Relaxed structures: Ga4As3Sb

In Ga4As3Sb, one Ga atom in 24 (site 3 of 8) was replaced by Al or Si. All runs used one cell of 48 atoms, in which the atoms and the lattice relaxed.

Ga4As3Sb (Cm), relaxed in r2SCAN:
{"group": "Cm", "cell": {"a": 7.088, "b": 4.092, "c": 26.875, "beta": 95.05}, "sites": [["As", "2a", 0.0312, 0.5, 0.5937], ["As", "2a", 0.0313, 0, 0.0937], ["As", "2a", 0.1575, 0.5, 0.9725], ["As", "2a", 0.2787, 0.5, 0.3362], ["As", "2a", 0.2837, 0, 0.8512], ["As", "2a", 0.405, 0, 0.215], ["Ga", "2a", 0.0006, 0, 0.0019], ["Ga", "2a", 0.0008, 0.5, 0.5023], ["Ga", "2a", 0.1219, 0, 0.3656], ["Ga", "2a", 0.1269, 0.5, 0.8807], ["Ga", "2a", 0.2481, 0.5, 0.2443], ["Ga", "2a", 0.2533, 0, 0.76], ["Ga", "2a", 0.3744, 0.5, 0.6231], ["Ga", "2a", 0.3744, 0, 0.1231], ["Sb", "2a", 0.1549, 0, 0.4646], ["Sb", "2a", 0.4074, 0.5, 0.7221]]}

Ga4As3Sb (Cm), relaxed in PBEsol:
{"group": "Cm", "cell": {"a": 7.073, "b": 4.083, "c": 26.823, "beta": 95.05}, "sites": [["As", "2a", 0.0312, 0.5, 0.5937], ["As", "2a", 0.0313, 0, 0.0938], ["As", "2a", 0.1575, 0.5, 0.9725], ["As", "2a", 0.2788, 0.5, 0.3362], ["As", "2a", 0.2838, 0, 0.8513], ["As", "2a", 0.405, 0, 0.215], ["Ga", "2a", 0.0006, 0, 0.0019], ["Ga", "2a", 0.0008, 0.5, 0.5023], ["Ga", "2a", 0.1219, 0, 0.3656], ["Ga", "2a", 0.1269, 0.5, 0.8807], ["Ga", "2a", 0.2481, 0.5, 0.2442], ["Ga", "2a", 0.2534, 0, 0.76], ["Ga", "2a", 0.3744, 0.5, 0.6231], ["Ga", "2a", 0.3744, 0, 0.1231], ["Sb", "2a", 0.1548, 0, 0.4645], ["Sb", "2a", 0.4073, 0.5, 0.7219]]}

Ga4As3Sb (Cm), relaxed in HSE06:
{"group": "Cm", "cell": {"a": 7.102, "b": 4.1, "c": 26.897, "beta": 95.05}, "sites": [["As", "2a", 0.0312, 0.5, 0.5937], ["As", "2a", 0.0312, 0, 0.0937], ["As", "2a", 0.1574, 0.5, 0.9723], ["As", "2a", 0.2788, 0.5, 0.3366], ["As", "2a", 0.2836, 0, 0.8509], ["As", "2a", 0.4051, 0, 0.2152], ["Ga", "2a", 0.0006, 0, 0.0017], ["Ga", "2a", 0.0008, 0.5, 0.5021], ["Ga", "2a", 0.1221, 0, 0.3662], ["Ga", "2a", 0.1267, 0.5, 0.8802], ["Ga", "2a", 0.2482, 0.5, 0.2446], ["Ga", "2a", 0.2531, 0, 0.7592], ["Ga", "2a", 0.3744, 0, 0.1232], ["Ga", "2a", 0.3744, 0.5, 0.6233], ["Sb", "2a", 0.155, 0, 0.4649], ["Sb", "2a", 0.4074, 0.5, 0.7222]]}

Ga4As3Sb (Cm), relaxed in HSE12s+SOC:
{"group": "Cm", "cell": {"a": 7.095, "b": 4.096, "c": 26.875, "beta": 95.05}, "sites": [["As", "2a", 0.0312, 0.5, 0.5937], ["As", "2a", 0.0312, 0, 0.0937], ["As", "2a", 0.1574, 0.5, 0.9723], ["As", "2a", 0.2788, 0.5, 0.3365], ["As", "2a", 0.2836, 0, 0.8509], ["As", "2a", 0.405, 0, 0.2151], ["Ga", "2a", 0.0006, 0, 0.0017], ["Ga", "2a", 0.0008, 0.5, 0.5021], ["Ga", "2a", 0.122, 0, 0.3662], ["Ga", "2a", 0.1267, 0.5, 0.8803], ["Ga", "2a", 0.2482, 0.5, 0.2445], ["Ga", "2a", 0.2531, 0, 0.7593], ["Ga", "2a", 0.3744, 0, 0.1232], ["Ga", "2a", 0.3744, 0.5, 0.6233], ["Sb", "2a", 0.155, 0, 0.4649], ["Sb", "2a", 0.4074, 0.5, 0.7222]]}

Al substituting for Ga (site 3 of 8) in Ga4As3Sb (Cm), 1 in 24, relaxed in r2SCAN:
48
Lattice="-0.0009 7.089 0 6.1388 -3.5453 0 -2.0458 -1.1811 -26.7697" pbc="T T T"
Ga 2.046 -1.182 -26.719
Ga 0 2.363 -26.719
Ga 4.092 2.363 -26.719
As 2.047 -1.181 -24.261
As -0.001 2.363 -24.261
As 4.092 2.362 -24.261
Ga 4.093 -2.366 -23.475
Ga 2.044 1.183 -23.475
Ga 0.002 4.727 -23.475
As 4.093 -2.363 -21.013
As 2.046 1.181 -21.013
As 0 4.726 -21.013
Ga 0 0 -20.231
Al 4.092 0 -20.23
Ga 2.046 3.544 -20.231
As 0 0 -17.769
As 4.092 0 -17.769
As 2.046 3.544 -17.769
Ga 2.047 -1.182 -16.981
Ga -0.001 2.363 -16.981
Ga 4.092 2.362 -16.981
Sb 2.046 -1.182 -14.331
Sb 0 2.363 -14.331
Sb 4.092 2.363 -14.331
Ga 4.092 -2.364 -13.323
Ga 2.046 1.181 -13.323
Ga -0.001 4.726 -13.323
As 4.093 -2.363 -10.877
As 2.046 1.181 -10.877
As 0 4.726 -10.877
Ga 0 0 -10.089
Ga 4.092 -0.001 -10.089
Ga 2.046 3.544 -10.089
Sb 0 0 -7.44
Sb 4.093 0 -7.44
Sb 2.046 3.544 -7.44
Ga 2.046 -1.182 -6.426
Ga -0.001 2.363 -6.426
Ga 4.091 2.362 -6.426
As 2.046 -1.182 -3.983
As 0 2.363 -3.983
As 4.092 2.363 -3.983
Ga 4.093 -2.364 -3.195
Ga 2.046 1.181 -3.195
Ga -0.001 4.726 -3.195
As 4.093 -2.363 -0.737
As 2.046 1.181 -0.737
As 0 4.726 -0.737

Al substituting for Ga (site 3 of 8) in Ga4As3Sb (Cm), 1 in 24, relaxed in PBEsol:
48
Lattice="-0.0012 7.0746 0 6.1262 -3.5383 0 -2.0418 -1.1788 -26.7212" pbc="T T T"
Ga 2.042 -1.179 -26.671
Ga 0 2.358 -26.671
Ga 4.083 2.357 -26.671
As 2.043 -1.179 -24.216
As -0.001 2.359 -24.216
As 4.083 2.357 -24.216
Ga 4.084 -2.361 -23.432
Ga 2.039 1.18 -23.432
Ga 0.001 4.718 -23.432
As 4.084 -2.362 -20.974
As 2.039 1.18 -20.974
As 0.002 4.718 -20.974
Ga 0 0 -20.193
Al 4.084 -0.001 -20.194
Ga 2.041 3.537 -20.193
As 0 0 -17.734
As 4.084 -0.001 -17.733
As 2.041 3.537 -17.734
Ga 2.042 -1.18 -16.949
Ga -0.001 2.358 -16.949
Ga 4.083 2.357 -16.949
Sb 2.041 -1.18 -14.309
Sb 0 2.358 -14.309
Sb 4.083 2.358 -14.309
Ga 4.083 -2.359 -13.298
Ga 2.041 1.178 -13.298
Ga -0.002 4.716 -13.298
As 4.084 -2.359 -10.856
As 2.042 1.179 -10.856
As -0.001 4.716 -10.856
Ga 0 0 -10.071
Ga 4.083 -0.001 -10.071
Ga 2.041 3.537 -10.071
Sb 0 0 -7.43
Sb 4.084 -0.001 -7.43
Sb 2.042 3.537 -7.43
Ga 2.041 -1.18 -6.415
Ga -0.001 2.358 -6.415
Ga 4.082 2.357 -6.415
As 2.042 -1.179 -3.975
As 0 2.358 -3.975
As 4.084 2.358 -3.975
Ga 4.084 -2.359 -3.19
Ga 2.042 1.179 -3.19
Ga -0.001 4.716 -3.19
As 4.084 -2.359 -0.735
As 2.042 1.179 -0.735
As 0 4.717 -0.736

Al substituting for Ga (site 3 of 8) in Ga4As3Sb (Cm), 1 in 24, relaxed in HSE06:
48
Lattice="-0.001 7.103 -0.0001 6.1509 -3.5523 -0.0001 -2.0493 -1.1831 -26.8008" pbc="T T T"
Ga 2.051 -1.184 -26.755
Ga 0 2.368 -26.755
Ga 4.101 2.368 -26.755
As 2.051 -1.184 -24.289
As 0 2.368 -24.289
As 4.101 2.367 -24.289
Ga 4.101 -2.369 -23.499
Ga 2.049 1.185 -23.499
Ga 0.001 4.736 -23.499
As 4.101 -2.366 -21.033
As 2.053 1.183 -21.033
As -0.002 4.734 -21.033
Ga 0 0 -20.248
Al 4.101 0 -20.248
Ga 2.05 3.551 -20.248
As 0.001 0 -17.781
As 4.101 0 -17.786
As 2.05 3.552 -17.781
Ga 2.052 -1.183 -16.986
Ga -0.001 2.368 -16.986
Ga 4.1 2.366 -16.986
Sb 2.051 -1.184 -14.341
Sb 0 2.368 -14.341
Sb 4.101 2.368 -14.341
Ga 4.1 -2.368 -13.344
Ga 2.05 1.183 -13.344
Ga -0.001 4.735 -13.344
As 4.101 -2.368 -10.889
As 2.051 1.184 -10.889
As 0 4.736 -10.889
Ga 0 0 -10.095
Ga 4.101 0 -10.095
Ga 2.05 3.551 -10.095
Sb 0.001 0 -7.447
Sb 4.101 0 -7.447
Sb 2.05 3.552 -7.447
Ga 2.05 -1.184 -6.452
Ga -0.001 2.368 -6.452
Ga 4.1 2.367 -6.452
As 2.051 -1.184 -3.997
As 0 2.368 -3.997
As 4.1 2.367 -3.997
Ga 4.101 -2.368 -3.209
Ga 2.05 1.184 -3.209
Ga -0.001 4.735 -3.209
As 4.101 -2.368 -0.742
As 2.05 1.184 -0.742
As -0.001 4.735 -0.742

Al substituting for Ga (site 3 of 8) in Ga4As3Sb (Cm), 1 in 24, relaxed in HSE12s+SOC:
48
Lattice="-0.0005 7.0954 0 6.1446 -3.5481 0 -2.0478 -1.1823 -26.7766" pbc="T T T"
Ga 2.048 -1.183 -26.73
Ga 0 2.365 -26.73
Ga 4.096 2.365 -26.73
As 2.049 -1.182 -24.267
As 0 2.365 -24.267
As 4.096 2.365 -24.267
Ga 4.097 -2.367 -23.478
Ga 2.047 1.183 -23.478
Ga 0.001 4.731 -23.478
As 4.097 -2.363 -21.014
As 2.051 1.181 -21.014
As -0.002 4.729 -21.014
Ga 0 0 -20.23
Al 4.096 0 -20.23
Ga 2.048 3.548 -20.23
As 0 0 -17.765
As 4.096 0 -17.77
As 2.048 3.548 -17.765
Ga 2.049 -1.182 -16.972
Ga -0.001 2.366 -16.972
Ga 4.096 2.364 -16.972
Sb 2.048 -1.183 -14.328
Sb 0 2.365 -14.328
Sb 4.096 2.365 -14.328
Ga 4.096 -2.366 -13.332
Ga 2.048 1.182 -13.332
Ga 0 4.73 -13.332
As 4.097 -2.365 -10.879
As 2.048 1.183 -10.879
As 0 4.73 -10.879
Ga 0 0 -10.087
Ga 4.096 0 -10.087
Ga 2.048 3.548 -10.087
Sb 0 0 -7.44
Sb 4.097 0 -7.44
Sb 2.048 3.548 -7.44
Ga 2.048 -1.183 -6.445
Ga 0 2.365 -6.445
Ga 4.096 2.365 -6.445
As 2.048 -1.183 -3.992
As 0 2.365 -3.992
As 4.096 2.365 -3.992
Ga 4.096 -2.365 -3.205
Ga 2.048 1.182 -3.205
Ga 0 4.73 -3.205
As 4.096 -2.365 -0.741
As 2.048 1.182 -0.741
As 0 4.73 -0.741

Si substituting for Ga (site 3 of 8) in Ga4As3Sb (Cm), 1 in 24, relaxed in r2SCAN:
48
Lattice="-0.0008 7.1131 0.0021 6.1597 -3.5572 0.0021 -2.0667 -1.1932 -26.6284" pbc="T T T"
Ga 4.092 -4.745 -26.586
Ga 2.033 -1.198 -26.587
Ga -0.009 2.359 -26.586
As 2.026 -1.202 -24.112
As 0.001 2.355 -24.111
As 4.093 2.38 -24.109
Ga 4.093 -2.352 -23.369
Ga 2.063 1.164 -23.369
Ga -0.038 4.721 -23.369
As 4.094 -2.311 -20.878
As 2.099 1.144 -20.878
As -0.069 4.702 -20.878
Ga -0.01 -0.005 -20.093
Si 4.098 -0.005 -20.114
Ga 2.043 3.55 -20.091
As -0.013 -0.007 -17.656
As 4.094 -0.007 -17.721
As 2.04 3.549 -17.654
Ga 2.029 -1.2 -16.902
Ga -0.003 2.357 -16.901
Ga 4.092 2.375 -16.899
Sb 2.059 -1.182 -14.262
Sb -0.014 2.375 -14.261
Sb 4.102 2.357 -14.259
Ga 4.102 -2.381 -13.259
Ga 2.042 1.186 -13.259
Ga 0.002 4.743 -13.259
As 4.101 -2.377 -10.817
As 2.045 1.184 -10.817
As -0.003 4.741 -10.816
Ga -0.006 -0.003 -10.043
Ga 4.1 -0.004 -10.049
Ga 2.047 3.553 -10.041
Sb -0.001 0 -7.396
Sb 4.104 -0.001 -7.399
Sb 2.052 3.555 -7.394
Ga 2.051 -1.187 -6.402
Ga -0.003 2.372 -6.402
Ga 4.105 2.368 -6.4
As 2.051 -1.187 -3.955
As -0.002 2.372 -3.954
As 4.106 2.369 -3.952
Ga 4.105 -2.373 -3.185
Ga 2.051 1.184 -3.185
Ga -0.002 4.741 -3.175
As 4.106 -2.372 -0.721
As 2.052 1.185 -0.721
As -0.001 4.742 -0.705

Si substituting for Ga (site 3 of 8) in Ga4As3Sb (Cm), 1 in 24, relaxed in PBEsol:
48
Lattice="0.0007 7.0974 0.0026 6.1469 -3.5481 0.0026 -2.0667 -1.1932 -26.5751" pbc="T T T"
Ga 4.08 -4.735 -26.536
Ga 2.025 -1.196 -26.537
Ga -0.012 2.352 -26.536
As 2.018 -1.2 -24.066
As 0.001 2.348 -24.065
As 4.083 2.375 -24.062
Ga 4.082 -2.346 -23.325
Ga 2.058 1.16 -23.325
Ga -0.039 4.709 -23.325
As 4.083 -2.31 -20.838
As 2.09 1.142 -20.838
As -0.066 4.693 -20.839
Ga -0.011 -0.005 -20.051
Si 4.09 -0.005 -20.072
Ga 2.04 3.542 -20.048
As 4.083 -0.008 -17.679
As -0.016 -0.009 -17.616
As 2.034 3.539 -17.613
Ga 2.023 -1.197 -16.866
Ga -0.007 2.351 -16.864
Ga 4.082 2.367 -16.861
Sb 2.054 -1.18 -14.233
Sb 4.092 2.35 -14.229
Sb -0.017 2.369 -14.232
Ga 4.091 -2.378 -13.229
Ga 2.035 1.184 -13.229
Ga 0.002 4.733 -13.229
As 4.09 -2.374 -10.79
As 2.038 1.18 -10.79
As -0.004 4.729 -10.789
Ga -0.009 -0.005 -10.022
Ga 4.089 -0.005 -10.029
Ga 2.041 3.544 -10.019
Sb -0.003 0 -7.384
Sb 4.094 -0.002 -7.388
Sb 2.048 3.547 -7.381
Ga 2.046 -1.185 -6.388
Ga -0.004 2.366 -6.388
Ga 4.097 2.362 -6.385
As 2.046 -1.184 -3.946
As -0.002 2.367 -3.946
As 4.098 2.364 -3.943
Ga 4.095 -2.367 -3.181
Ga 2.046 1.182 -3.181
Ga -0.002 4.73 -3.169
As 4.098 -2.366 -0.721
As 2.049 1.183 -0.721
As 0.001 4.732 -0.703

Si substituting for Ga (site 3 of 8) in Ga4As3Sb (Cm), 1 in 24, relaxed in HSE06:
48
Lattice="-0.0002 7.1286 0 6.1735 -3.5645 0 -2.0583 -1.1883 -26.7007" pbc="T T T"
Ga 4.115 -4.746 -26.665
Ga 2.052 -1.192 -26.665
Ga 0.005 2.373 -26.665
As 2.042 -1.197 -24.181
As 0.014 2.367 -24.181
As 4.115 2.393 -24.181
Ga 4.115 -2.348 -23.435
Ga 2.082 1.173 -23.435
Ga -0.026 4.738 -23.435
As 4.115 -2.305 -20.934
As 2.119 1.152 -20.934
As -0.063 4.716 -20.934
Si 4.115 -0.001 -20.166
Ga -0.001 0 -20.143
Ga 2.057 3.564 -20.143
As 4.115 0 -17.771
As -0.001 0 -17.699
As 2.057 3.564 -17.699
Ga 2.047 -1.194 -16.943
Ga 0.009 2.37 -16.943
Ga 4.115 2.387 -16.943
Sb 2.068 -1.182 -14.299
Sb -0.01 2.382 -14.299
Sb 4.116 2.365 -14.299
Ga 4.116 -2.384 -13.297
Ga 2.051 1.192 -13.297
Ga 0.006 4.756 -13.297
As 4.116 -2.379 -10.847
As 2.055 1.19 -10.847
As 0.003 4.754 -10.846
Ga 0 0 -10.07
Ga 4.115 0 -10.077
Ga 2.058 3.564 -10.07
Sb 0 0.001 -7.419
Sb 4.115 0 -7.424
Sb 2.059 3.564 -7.419
Ga 2.058 -1.188 -6.425
Ga -0.001 2.378 -6.425
Ga 4.117 2.375 -6.425
As 2.057 -1.189 -3.97
As 0 2.378 -3.97
As 4.117 2.375 -3.97
Ga 4.116 -2.377 -3.2
Ga 2.058 1.188 -3.2
Ga 0 4.752 -3.19
As 4.116 -2.376 -0.728
As 2.058 1.188 -0.728
As 0 4.752 -0.712
